PbSnMgSe3 (I4mm)

PbSnMgSe3 was derived from PbSnZnTe3 (I4mm; itself made from PbTe by substitution) by replacing Te by Se, then replacing Zn by Mg.

How was it computed?
r2SCAN: meta-GGA DFT (our DFT code), gave the structure
HSE06: hybrid DFT (our DFT code), relaxed for itself
PBEsol: plane-wave DFT (VASP), relaxed for itself

Computing times, on virtual CPUs of a shared AMD EPYC server
Method | k-points | One run
r2SCAN (our DFT code) | 9×9×9 | 2.6 min on 1 CPU
PBEsol (VASP) | 9×9×9 | not given
r2SCAN+SOC (our DFT code) | 9×9×9 | 5.5 min on 2 CPUs
HSEsol (our DFT code) | 9×9×9 | 74 s on 16 CPUs
HSE06 (our DFT code) | 9×9×9 | 59 s on 16 CPUs
One run is the wall time to compute the 6-atom cell from scratch, at fixed geometry with those k-points, plus any analysis of its bands, orbitals and charges, which differs between methods.

Spin-orbit coupling is left out of the properties listed below, though the crystal holds Pb.

Where are the atoms?
The crystal is tetragonal (I4mm). Its primitive cell in extended XYZ format, in Å:
6
Lattice="0 -4.2259 0 -4.2259 0 0 2.113 -2.113 -8.8964" pbc="T T T"
Mg -2.113 -2.113 -5.95
Sn 0 -4.226 -8.721
Se -2.113 -2.113 -8.634
Se -2.113 -2.113 -3.318
Se 0 -4.226 -5.983
Pb 0 -4.226 -2.979

Mg has 6 Se at 2.63 to 2.99 Å; Sn has 5 Se at 2.74 to 2.99 Å; Pb has 6 Se at 3.00 to 3.24 Å.

What does the calculation predict?
Band gap (eV): r2SCAN gives 0.66, HSE06 gives 0.77, PBEsol gives 0.27
Formation energy (eV/atom): r2SCAN gives −0.798, HSE06 gives −0.750, PBEsol gives −0.697
Volume per atom (Å³): r2SCAN gives 26.48, HSE06 gives 26.42, PBEsol gives 25.55
Harmonic-mean electron mass (m_e): HSE06 gives 0.235
Harmonic-mean hole mass (m_e): r2SCAN gives 0.20, HSE06 gives 0.21

In r2SCAN the gap is nearly direct; the valence edge is mainly Se p and Sn s; the conduction edge is mainly Mg s and Pb p.

What is known of its stability?
At 0 K, the machine-learned potential PET-OMAD-S finds a vibration that is very soft or unstable.